Relaxed structures: Re3PtS4Te4

In Re3PtS4Te4, every Re atom was replaced by Mo, Hf or Ta. Each began in the structure of Re3PtS4Te4, and the atoms and the lattice relaxed within its symmetry.

Re3PtS4Te4 (R3m), relaxed in PBEsol (GPAW):
{"group": "R3m", "cell": {"a": 6.897, "c": 19.843}, "sites": [["Pt", "3a", 0, 0, 0.1236], ["Re", "9b", 0.0738, 0.5369, 0.6261], ["S", "3a", 0, 0, 0.8717], ["S", "9b", 0.1827, 0.3654, 0.7073], ["Te", "3a", 0, 0, 0.3625], ["Te", "9b", 0.0001, 0.5, 0.8806]]}

Mo3PtS4Te4 (R3m), relaxed in PBEsol (GPAW):
{"group": "R3m", "cell": {"a": 7.066, "c": 17.99}, "sites": [["Mo", "9b", 0.075, 0.5375, 0.6345], ["Pt", "3a", 0, 0, 0.1054], ["S", "3a", 0, 0, 0.8718], ["S", "9b", 0.0231, 0.5116, 0.3723], ["Te", "3a", 0, 0, 0.3752], ["Te", "9b", 0.009, 0.5045, 0.8758]]}

Hf3PtS4Te4 (R3m), relaxed in PBEsol (GPAW):
{"group": "R3m", "cell": {"a": 7.548, "c": 18.588}, "sites": [["Hf", "9b", 0.0257, 0.5129, 0.6369], ["Pt", "3a", 0, 0, 0.1024], ["S", "3a", 0, 0, 0.8892], ["S", "9b", 0.0089, 0.5044, 0.3701], ["Te", "3a", 0, 0, 0.3907], ["Te", "9b", 0.0281, 0.5141, 0.8656]]}

Ta3PtS4Te4 (R3m), relaxed in PBEsol (GPAW):
{"group": "R3m", "cell": {"a": 7.176, "c": 18.418}, "sites": [["Pt", "3a", 0, 0, 0.894], ["S", "3a", 0, 0, 0.1249], ["S", "9b", 0.1773, 0.3546, 0.9611], ["Ta", "9b", 0.1948, 0.3897, 0.6977], ["Te", "3a", 0, 0, 0.6167], ["Te", "9b", 0.1728, 0.3456, 0.4626]]}

Hf3PtS4Te4 (R3m), held on the lattice of Re3PtS4Te4, relaxed in r2SCAN (VASP):
{"group": "R3m", "cell": {"a": 6.996, "c": 19.878}, "sites": [["Hf", "9b", 0.0149, 0.5075, 0.6359], ["Pt", "3a", 0, 0, 0.1055], ["S", "3a", 0, 0, 0.8921], ["S", "9b", 0.0212, 0.5106, 0.3697], ["Te", "3a", 0, 0, 0.3933], ["Te", "9b", 0.0103, 0.5052, 0.8641]]}

Hf3PtS4Te4 (R3m), held on the lattice of Re3PtS4Te4, relaxed in PBEsol (GPAW):
{"group": "R3m", "cell": {"a": 6.897, "c": 19.841}, "sites": [["Hf", "9b", 0.0137, 0.5069, 0.6365], ["Pt", "3a", 0, 0, 0.1019], ["S", "3a", 0, 0, 0.891], ["S", "9b", 0.0287, 0.5144, 0.3708], ["Te", "3a", 0, 0, 0.396], ["Te", "9b", 0.0081, 0.5041, 0.8631]]}
